Relaxed structures: GeSi7

Biaxial strain was applied to GeSi7 in the (0001) plane. Positive strain is tensile. Indices refer to the conventional cell of the ordered crystal (R3m). On the cubic axes of the simpler crystal in which Si and Ge aren't told apart, (0001) is of the type {111}. The atoms and the rest of the lattice relaxed, so that the only stress is the imposed one.

GeSi7 (R3m), -2% biaxial strain in the (0001) plane, relaxed in LDA (VASP):
{"group": "R3m", "cell": {"a": 3.769, "c": 37.989}, "sites": [["Ge", "3a", 0, 0, 0.1247], ["Si", "3a", 0, 0, 0.062], ["Si", "3a", 0, 0, 0.3126], ["Si", "3a", 0, 0, 0.3742], ["Si", "3a", 0, 0, 0.563], ["Si", "3a", 0, 0, 0.6247], ["Si", "3a", 0, 0, 0.8137], ["Si", "3a", 0, 0, 0.8752]]}

GeSi7 (R3m), -1% biaxial strain in the (0001) plane, relaxed in LDA (VASP):
{"group": "R3m", "cell": {"a": 3.807, "c": 37.808}, "sites": [["Ge", "3a", 0, 0, 0.1248], ["Si", "3a", 0, 0, 0.0618], ["Si", "3a", 0, 0, 0.3124], ["Si", "3a", 0, 0, 0.3744], ["Si", "3a", 0, 0, 0.5629], ["Si", "3a", 0, 0, 0.6248], ["Si", "3a", 0, 0, 0.8135], ["Si", "3a", 0, 0, 0.8753]]}

GeSi7 (R3m), +1% biaxial strain in the (0001) plane, relaxed in LDA (VASP):
{"group": "R3m", "cell": {"a": 3.884, "c": 37.471}, "sites": [["Ge", "3a", 0, 0, 0.8748], ["Si", "3a", 0, 0, 0.1243], ["Si", "3a", 0, 0, 0.1868], ["Si", "3a", 0, 0, 0.3749], ["Si", "3a", 0, 0, 0.4375], ["Si", "3a", 0, 0, 0.6253], ["Si", "3a", 0, 0, 0.6879], ["Si", "3a", 0, 0, 0.9385]]}

GeSi7 (R3m), +2% biaxial strain in the (0001) plane, relaxed in LDA (VASP):
{"group": "R3m", "cell": {"a": 3.922, "c": 37.315}, "sites": [["Ge", "3a", 0, 0, 0.1254], ["Si", "3a", 0, 0, 0.0613], ["Si", "3a", 0, 0, 0.3119], ["Si", "3a", 0, 0, 0.3748], ["Si", "3a", 0, 0, 0.5624], ["Si", "3a", 0, 0, 0.6253], ["Si", "3a", 0, 0, 0.8131], ["Si", "3a", 0, 0, 0.8758]]}

GeSi7 (R3m), +2% biaxial strain in the (0001) plane, other dimensions held, relaxed in LDA (VASP):
{"group": "R3m", "cell": {"a": 3.922, "c": 37.647}, "sites": [["Ge", "3a", 0, 0, 0.1253], ["Si", "3a", 0, 0, 0.0614], ["Si", "3a", 0, 0, 0.312], ["Si", "3a", 0, 0, 0.3747], ["Si", "3a", 0, 0, 0.5625], ["Si", "3a", 0, 0, 0.6252], ["Si", "3a", 0, 0, 0.8132], ["Si", "3a", 0, 0, 0.8757]]}
